Relaxed structures: K3Ba6Bi2SbO3

In K3Ba6Bi2SbO3, every Bi atom was replaced by P or As. Each began in the structure of K3Ba6Bi2SbO3, and the atoms and the lattice relaxed within its symmetry.

K3Ba6SbP2O3 (C2/m), unstable to distortion according to a learned potential, relaxed in PBEsol (VASP):
{"group": "C2/m", "cell": {"a": 12.693, "b": 7.418, "c": 8.964, "beta": 92.04}, "sites": [["Ba", "4f", 0.25, 0.25, 0.5], ["Ba", "8j", 0.0995, 0.252, 0.8508], ["K", "2d", 0, 0.5, 0.5], ["K", "4i", 0.1543, 0, 0.1838], ["O", "2a", 0, 0, 0], ["O", "4i", 0.1689, 0.5, 0.6687], ["P", "4i", 0.1769, 0.5, 0.16], ["Sb", "2c", 0, 0, 0.5]]}

K3Ba6SbP2O3 (C2/m), unstable to distortion according to a learned potential, relaxed in r2SCAN (VASP):
{"group": "C2/m", "cell": {"a": 12.803, "b": 7.51, "c": 9.069, "beta": 92.17}, "sites": [["Ba", "4f", 0.25, 0.25, 0.5], ["Ba", "8j", 0.0981, 0.2523, 0.8497], ["K", "2d", 0, 0.5, 0.5], ["K", "4i", 0.1555, 0, 0.1819], ["O", "2a", 0, 0, 0], ["O", "4i", 0.1689, 0.5, 0.6687], ["P", "4i", 0.1747, 0.5, 0.1602], ["Sb", "2c", 0, 0, 0.5]]}

K3Ba6SbAs2O3 (C2/m), unstable to distortion according to a learned potential, relaxed in PBEsol (VASP):
{"group": "C2/m", "cell": {"a": 12.687, "b": 7.462, "c": 9.034, "beta": 91.85}, "sites": [["As", "4i", 0.1693, 0.5, 0.1636], ["Ba", "4f", 0.25, 0.25, 0.5], ["Ba", "8j", 0.0919, 0.2523, 0.8436], ["K", "2d", 0, 0.5, 0.5], ["K", "4i", 0.1599, 0, 0.176], ["O", "2a", 0, 0, 0], ["O", "4i", 0.168, 0.5, 0.6679], ["Sb", "2c", 0, 0, 0.5]]}

K3Ba6SbAs2O3 (C2/m), unstable to distortion according to a learned potential, relaxed in r2SCAN (VASP):
{"group": "C2/m", "cell": {"a": 12.815, "b": 7.551, "c": 9.134, "beta": 91.99}, "sites": [["As", "4i", 0.1689, 0.5, 0.1636], ["Ba", "4f", 0.25, 0.25, 0.5], ["Ba", "8j", 0.0914, 0.2524, 0.8432], ["K", "2d", 0, 0.5, 0.5], ["K", "4i", 0.1605, 0, 0.1749], ["O", "2a", 0, 0, 0], ["O", "4i", 0.1679, 0.5, 0.668], ["Sb", "2c", 0, 0, 0.5]]}
